Tetragonal Sr2CdGe2OS6 from first principles

Sr2CdGe2OS6 was modelled from Sr2ZnGe2OS6 (P-421m) by replacing Zn by Cd.

We optimised the atoms and lattice with plane-wave HSE06, keeping the symmetry. For comparison we relaxed it with r2SCAN and the machine-learned potential SevenNet-0.

Computing times, on virtual CPUs of a shared AMD EPYC server
Method | k-points | One run
HSE06 | 2×2×3 | 2.4 min on 2 CPUs
r2SCAN | 3×3×4 | 85 s on 2 CPUs
DD-PBE0 | 2×2×2 | 1.9 min on 2 CPUs
SevenNet-0 | n/a | under 1 s on 1 CPU
One run is the wall time to compute the 24-atom cell from scratch, at fixed geometry with those k-points, plus any analysis of its bands, orbitals and charges, which differs between methods. One run of DD-PBE0 leaves out the run for its permittivity. Semilocal runs correct the energies, forces and stresses of HSE06 for a coarse k-mesh, and a single run's time leaves them out.

The formation energy's elemental references include the S8 molecule. The HSE06 k-mesh is coarse, which can put its gap about 0.05 eV off.

Method | Band gap (eV) | Formation energy (eV/atom) | Volume per atom (Å³) | Bulk modulus (GPa)
HSE06 | 3.59 | −1.352 | 24.43 | 43
r2SCAN | 2.90 | −1.436 | 24.29 | 45
SevenNet-0 | n/a | −1.245 | 24.96 | 37

In HSE06 the gap is indirect.

The measured lattice constant a is 9.608 Å at 296 K (Tian et al., 2022), while HSE06 gives 9.686 Å. The measured lattice constant c is 6.2085 Å at 296 K (Tian et al., 2022), while HSE06 gives 6.250 Å. The measured band gap is 3.13 eV at 295 K (Tian et al., 2022; the middle of 3 reports), while HSE06 gives 3.59 eV.

At 0 K, PBEsol in a DFT program finds no imaginary vibration at the zone centre.

data_Sr2CdGe2OS6
_symmetry_space_group_name_H-M 'P-421m'
_symmetry_Int_Tables_number 113
_cell_length_a 9.686
_cell_length_b 9.686
_cell_length_c 6.25
_cell_angle_alpha 90
_cell_angle_beta 90
_cell_angle_gamma 90
loop_
_atom_site_label
_atom_site_fract_x
_atom_site_fract_y
_atom_site_fract_z
O1 0 0.5 0.2069
S1 0.6328 0.1328 0.2518
S2 0.0623 0.1862 0.2629
Cd1 0 0 0
Ge1 0.1232 0.3768 0.0921
Sr1 0.3434 0.1566 0.4878